Relaxed structures: Li2TaNbO6

Shear strain was applied to Li2TaNbO6 between [11-20] and [0001]. The strain is the decrease of the right angle between them, in hundredths of a radian. Only the atoms relaxed in the strained cells.

Li2TaNbO6 (R3), +1.12% shear strain between [11-20] and [0001], relaxed in PBEsol (VASP):
10
Lattice="2.5432 -4.5832 -1.4832 -0.0257 -4.5976 2.9664 -2.5947 -4.612 -1.4832" pbc="T T T"
O -0.678 -7.832 -1.531
O 0.894 -5.529 -1.27
O -1.589 -5.537 -0.154
Li -0.06 -10.786 0.002
Nb -0.05 -6.907 0.004
Li -0.023 -3.935 -0.001
O 1.604 -7.826 0.21
O -1.047 -7.848 1.309
O 0.614 -5.539 1.434
Ta 2.507 -9.183 1.479

Li2TaNbO6 (R3), +2.25% shear strain between [11-20] and [0001], relaxed in PBEsol (VASP):
10
Lattice="2.5172 -4.5687 -1.4832 -0.0517 -4.5976 2.9664 -2.6207 -4.6265 -1.4832" pbc="T T T"
O -0.72 -7.828 -1.532
O 0.869 -5.522 -1.268
O -1.617 -5.539 -0.148
Li -0.122 -10.788 0.004
Nb -0.1 -6.908 0.009
Li -0.046 -3.936 -0.001
O 1.567 -7.816 0.206
O -1.088 -7.859 1.304
O 0.584 -5.542 1.436
Ta 2.444 -9.169 1.475

Li2TaNbO6 (R3), +3.38% shear strain between [11-20] and [0001], relaxed in PBEsol (VASP):
10
Lattice="2.4913 -4.5542 -1.4832 -0.0777 -4.5976 2.9664 -2.6467 -4.641 -1.4832" pbc="T T T"
O -0.762 -7.824 -1.535
O 0.842 -5.514 -1.266
O -1.645 -5.54 -0.142
Li -0.182 -10.789 0.006
Nb -0.149 -6.91 0.013
Li -0.07 -3.938 -0.001
O 1.53 -7.805 0.202
O -1.13 -7.87 1.298
O 0.555 -5.546 1.437
Ta 2.382 -9.156 1.471
